Crystal record: Cr2Ir2CoNi (P-1)

This crystal was derived from CrIrNi (P21/m) by making a 2 + 2 superlattice of Ni and Co (010) planes (on the ordered crystal's own axes).

VASP relaxed the cell in r2SCAN, with PBE PAW potentials (Cr, Co, Ni, Ir), a 450 eV cutoff, Gaussian smearing of 0.1 eV. A copy was also relaxed with PBEsol (VASP) and the machine-learned potential MACE-MPA-0.

Computing times, on virtual CPUs of a shared Intel Xeon server
Method | k-points | One run
r2SCAN (VASP) | 9×9×4 | not given
PBEsol (VASP) | 9×9×4 | not given
MVS (VASP) | 9×9×4 | not given
MACE-MPA-0 | n/a | under 1 s on 1 CPU
PBEsol+DMFT (w2dynamics) | 8×8×4 | 30 min on 16 CPUs
One run is the wall time to compute the 12-atom cell from scratch, at fixed geometry with those k-points, plus any analysis of its bands, orbitals and charges, which differs between methods. DMFT's k-points and times are for primitive cells, which can have fewer atoms, and one run covers its bands and all the iterations of its loop.

The properties listed below are for a state with no moment on Co, Cr or Ni. The density of states is a broadened average over interpolated bands, and can be 20% or more from the value at the Fermi level itself.

Method | Formation energy (eV/atom) | Volume per atom (Å³) | Bulk modulus (GPa) | Density of states within 0.4 eV of E_F (states/eV per atom)
r2SCAN | 0.020 | 11.93 | n/a | 0.89
PBEsol | −0.150 | 11.80 | n/a | 0.94
MACE-MPA-0 | −0.105 | 12.19 | 247 | n/a

It has no band gap in r2SCAN, and the states at the Fermi level are mainly Cr d, Co d and Ir d. Dynamical mean-field theory (PBEsol+DMFT in w2dynamics; U = 7.3 eV and J = 0.88 eV on Co d; U = 4.5 eV and J = 0.7 eV on Cr d; U = 8.5 eV and J = 0.93 eV on Ni d) describes the paramagnet at 600 K. Such results depend on U and J. The paramagnet is a Fermi liquid. It has a mass enhancement of 1.3 and no large unscreened d moment.

At 0 K, MACE-MPA-0 finds no imaginary vibration in a supercell of 48 atoms.

Triclinic, P-1 (No. 2), with a = 4.456 Å, b = 4.478 Å, c = 8.266 Å, α = 89.9°, β = 90.0°, γ = 60.2°
Cr 2i (0.165, 0.835, 0.378), 2i (0.830, 0.175, 0.129)
Co 2i (0.498, 0.158, 0.378)
Ni 2i (0.502, 0.847, 0.127)
Ir 2i (0.182, 0.495, 0.624), 2i (0.183, 0.501, 0.126)